Relaxed structures: YInGaN3

In YInGaN3, every N atom was replaced by P, As or Sb. Each began in the structure of YInGaN3, and the atoms and the lattice relaxed within its symmetry.

YInGaN3 (C2/m), unstable to distortion according to a learned potential, relaxed in PBE (CP2K):
{"group": "C2/m", "cell": {"a": 14.396, "b": 3.365, "c": 6.592, "beta": 104.09}, "sites": [["Ga", "4i", 0.0028, 0.5, 0.7483], ["In", "4i", 0.1597, 0, 0.5822], ["N", "2a", 0, 0, 0], ["N", "2c", 0, 0, 0.5], ["N", "4i", 0.1566, 0.5, 0.3393], ["N", "4i", 0.1582, 0.5, 0.8308], ["Y", "4i", 0.1609, 0, 0.0906]]}

YInGaP3 (C2/m), unstable to distortion according to a learned potential, relaxed in PBE (CP2K):
{"group": "C2/m", "cell": {"a": 17.043, "b": 3.935, "c": 7.739, "beta": 103.76}, "sites": [["Ga", "4i", 0.0033, 0.5, 0.7549], ["In", "4i", 0.1658, 0, 0.5894], ["P", "2a", 0, 0, 0], ["P", "2c", 0, 0, 0.5], ["P", "4i", 0.1597, 0.5, 0.8341], ["P", "4i", 0.1635, 0.5, 0.3473], ["Y", "4i", 0.1676, 0, 0.0952]]}

YInGaAs3 (C2/m), unstable to distortion according to a learned potential, relaxed in PBE (CP2K):
{"group": "C2/m", "cell": {"a": 17.69, "b": 4.071, "c": 8.021, "beta": 103.74}, "sites": [["As", "2a", 0, 0, 0], ["As", "2c", 0, 0, 0.5], ["As", "4i", 0.1606, 0.5, 0.8349], ["As", "4i", 0.1645, 0.5, 0.3453], ["Ga", "4i", 0.003, 0.5, 0.7535], ["In", "4i", 0.1682, 0, 0.5911], ["Y", "4i", 0.1678, 0, 0.0929]]}

YInGaSb3 (C2/m), unstable to distortion according to a learned potential, relaxed in PBE (CP2K):
{"group": "C2/m", "cell": {"a": 19.14, "b": 4.334, "c": 8.403, "beta": 107.92}, "sites": [["Ga", "4i", 0.0182, 0.5, 0.278], ["In", "4i", 0.1582, 0, 0.6684], ["Sb", "2a", 0, 0, 0], ["Sb", "2c", 0, 0, 0.5], ["Sb", "4i", 0.1325, 0.5, 0.9198], ["Sb", "4i", 0.1725, 0.5, 0.4079], ["Y", "4i", 0.2124, 0, 0.1781]]}
